Relaxed structures: Cu4Zr2Se3S3

Biaxial strain was applied to Cu4Zr2Se3S3 in the (001) plane. Positive strain is tensile. Indices refer to the conventional cell of the ordered crystal (Cm). The atoms and the rest of the lattice relaxed, so that the only stress is the imposed one.

Cu4Zr2Se3S3 (Cm), relaxed in r2SCAN:
{"group": "Cm", "cell": {"a": 19.06, "b": 3.812, "c": 6.729, "beta": 98.28}, "sites": [["Cu", "2a", 0.0479, 0, 0.1683], ["Cu", "2a", 0.21, 0.5, 0.4326], ["Cu", "2a", 0.296, 0, 0.5375], ["Cu", "2a", 0.4515, 0.5, 0.8431], ["S", "2a", 0.0899, 0.5, 0.3364], ["S", "2a", 0.2433, 0, 0.2161], ["S", "2a", 0.4112, 0, 0.6735], ["Se", "2a", 0.0793, 0, 0.8202], ["Se", "2a", 0.2537, 0.5, 0.7792], ["Se", "2a", 0.4189, 0.5, 0.188], ["Zr", "2a", 0.1483, 0.5, 0.0374], ["Zr", "2a", 0.35, 0, 0.9678]]}

Cu4Zr2Se3S3 (Cm), -1.5% biaxial strain in the (001) plane, relaxed in r2SCAN:
{"group": "Cm", "cell": {"a": 18.773, "b": 3.754, "c": 6.805, "beta": 97.34}, "sites": [["Cu", "2a", 0.047, 0, 0.1567], ["Cu", "2a", 0.202, 0.5, 0.4665], ["Cu", "2a", 0.2917, 0, 0.5633], ["Cu", "2a", 0.4537, 0.5, 0.8322], ["S", "2a", 0.0864, 0.5, 0.3297], ["S", "2a", 0.2559, 0.5, 0.781], ["S", "2a", 0.4125, 0, 0.6605], ["Se", "2a", 0.0835, 0, 0.8168], ["Se", "2a", 0.2474, 0, 0.2239], ["Se", "2a", 0.4183, 0.5, 0.1749], ["Zr", "2a", 0.151, 0.5, 0.04], ["Zr", "2a", 0.3505, 0, 0.9546]]}

Cu4Zr2Se3S3 (Cm), -1.5% biaxial strain in the (001) plane, relaxed in PBEsol:
{"group": "Cm", "cell": {"a": 18.567, "b": 3.699, "c": 6.695, "beta": 96.95}, "sites": [["Cu", "2a", 0.0472, 0, 0.1545], ["Cu", "2a", 0.2028, 0.5, 0.4595], ["Cu", "2a", 0.2913, 0, 0.569], ["Cu", "2a", 0.4536, 0.5, 0.8344], ["S", "2a", 0.0853, 0.5, 0.3336], ["S", "2a", 0.2559, 0.5, 0.7805], ["S", "2a", 0.4134, 0, 0.6566], ["Se", "2a", 0.083, 0, 0.8088], ["Se", "2a", 0.2473, 0, 0.2251], ["Se", "2a", 0.4188, 0.5, 0.1833], ["Zr", "2a", 0.1505, 0.5, 0.0375], ["Zr", "2a", 0.3511, 0, 0.9572]]}

Cu4Zr2Se3S3 (Cm), -3% biaxial strain in the (001) plane, relaxed in r2SCAN:
{"group": "Cm", "cell": {"a": 18.487, "b": 3.697, "c": 6.875, "beta": 96.4}, "sites": [["Cu", "2a", 0.0448, 0, 0.1673], ["Cu", "2a", 0.2066, 0.5, 0.4401], ["Cu", "2a", 0.2999, 0, 0.5303], ["Cu", "2a", 0.4544, 0.5, 0.8437], ["S", "2a", 0.0851, 0.5, 0.3424], ["S", "2a", 0.245, 0, 0.2219], ["S", "2a", 0.416, 0, 0.6673], ["Se", "2a", 0.0838, 0, 0.8294], ["Se", "2a", 0.2515, 0.5, 0.773], ["Se", "2a", 0.4143, 0.5, 0.1791], ["Zr", "2a", 0.1506, 0.5, 0.0524], ["Zr", "2a", 0.348, 0, 0.9532]]}

Cu4Zr2Se3S3 (Cm), -3% biaxial strain in the (001) plane, relaxed in PBEsol:
{"group": "Cm", "cell": {"a": 18.286, "b": 3.643, "c": 6.772, "beta": 96.01}, "sites": [["Cu", "2a", 0.0448, 0, 0.1646], ["Cu", "2a", 0.207, 0.5, 0.4347], ["Cu", "2a", 0.2992, 0, 0.5371], ["Cu", "2a", 0.4543, 0.5, 0.8463], ["S", "2a", 0.0841, 0.5, 0.3456], ["S", "2a", 0.2451, 0, 0.2229], ["S", "2a", 0.4172, 0, 0.664], ["Se", "2a", 0.0838, 0, 0.8212], ["Se", "2a", 0.2515, 0.5, 0.7712], ["Se", "2a", 0.4144, 0.5, 0.187], ["Zr", "2a", 0.1503, 0.5, 0.05], ["Zr", "2a", 0.3483, 0, 0.9554]]}

Cu4Zr2Se3S3 (Cm), -4.5% biaxial strain in the (001) plane, relaxed in r2SCAN:
{"group": "Cm", "cell": {"a": 18.202, "b": 3.64, "c": 6.943, "beta": 95.47}, "sites": [["Cu", "2a", 0.0433, 0, 0.1665], ["Cu", "2a", 0.205, 0.5, 0.4431], ["Cu", "2a", 0.3017, 0, 0.5275], ["Cu", "2a", 0.4557, 0.5, 0.8443], ["S", "2a", 0.0827, 0.5, 0.3449], ["S", "2a", 0.2458, 0, 0.2247], ["S", "2a", 0.4184, 0, 0.6646], ["Se", "2a", 0.0859, 0, 0.8332], ["Se", "2a", 0.2506, 0.5, 0.7699], ["Se", "2a", 0.4121, 0.5, 0.1756], ["Zr", "2a", 0.1517, 0.5, 0.0586], ["Zr", "2a", 0.3472, 0, 0.9471]]}

Cu4Zr2Se3S3 (Cm), -4.5% biaxial strain in the (001) plane, relaxed in PBEsol:
{"group": "Cm", "cell": {"a": 18.005, "b": 3.587, "c": 6.844, "beta": 95.02}, "sites": [["Cu", "2a", 0.0435, 0, 0.1638], ["Cu", "2a", 0.2053, 0.5, 0.4375], ["Cu", "2a", 0.3011, 0, 0.5344], ["Cu", "2a", 0.4555, 0.5, 0.8471], ["S", "2a", 0.0817, 0.5, 0.3477], ["S", "2a", 0.2461, 0, 0.2263], ["S", "2a", 0.4196, 0, 0.6617], ["Se", "2a", 0.0859, 0, 0.8253], ["Se", "2a", 0.2504, 0.5, 0.7674], ["Se", "2a", 0.4121, 0.5, 0.1833], ["Zr", "2a", 0.1518, 0.5, 0.0559], ["Zr", "2a", 0.347, 0, 0.9496]]}

Cu4Zr2Se3S3 (Cm), -4.5% biaxial strain in the (001) plane, other dimensions held, relaxed in r2SCAN:
{"group": "Cm", "cell": {"a": 18.202, "b": 3.64, "c": 6.724, "beta": 97.94}, "sites": [["Cu", "2a", 0.0447, 0, 0.164], ["Cu", "2a", 0.2078, 0.5, 0.4343], ["Cu", "2a", 0.2989, 0, 0.5359], ["Cu", "2a", 0.4544, 0.5, 0.8498], ["S", "2a", 0.0851, 0.5, 0.3432], ["S", "2a", 0.2452, 0, 0.2187], ["S", "2a", 0.4167, 0, 0.6677], ["Se", "2a", 0.082, 0, 0.8097], ["Se", "2a", 0.251, 0.5, 0.774], ["Se", "2a", 0.4159, 0.5, 0.1982], ["Zr", "2a", 0.1487, 0.5, 0.0438], ["Zr", "2a", 0.3494, 0, 0.9609]]}

Cu4Zr2Se3S3 (Cm), -4.5% biaxial strain in the (001) plane, other dimensions held, relaxed in PBEsol:
{"group": "Cm", "cell": {"a": 18.002, "b": 3.587, "c": 6.605, "beta": 97.54}, "sites": [["Cu", "2a", 0.0446, 0, 0.1638], ["Cu", "2a", 0.2079, 0.5, 0.4305], ["Cu", "2a", 0.2988, 0, 0.5399], ["Cu", "2a", 0.4546, 0.5, 0.8512], ["S", "2a", 0.084, 0.5, 0.3491], ["S", "2a", 0.2449, 0, 0.2181], ["S", "2a", 0.4182, 0, 0.6623], ["Se", "2a", 0.0819, 0, 0.7999], ["Se", "2a", 0.2513, 0.5, 0.7739], ["Se", "2a", 0.4159, 0.5, 0.2072], ["Zr", "2a", 0.1478, 0.5, 0.0415], ["Zr", "2a", 0.3501, 0, 0.9628]]}
